Relaxed structures: WMoS4

In WMoS4, every Mo atom was replaced by V or Re. Each began in the structure of WMoS4, and the atoms and the lattice relaxed within its symmetry.

WVS4 (P-6m2), held on the lattice of WMoS4, spin-polarized, relaxed in rev-vdW-DF2 (VASP):
{"group": "P-6m2", "cell": {"a": 3.169, "c": 12.369}, "sites": [["S", "2h", "1/3", "2/3", 0.12], ["S", "2i", "2/3", "1/3", 0.3724], ["V", "1e", "2/3", "1/3", 0], ["W", "1d", "1/3", "2/3", 0.5]]}
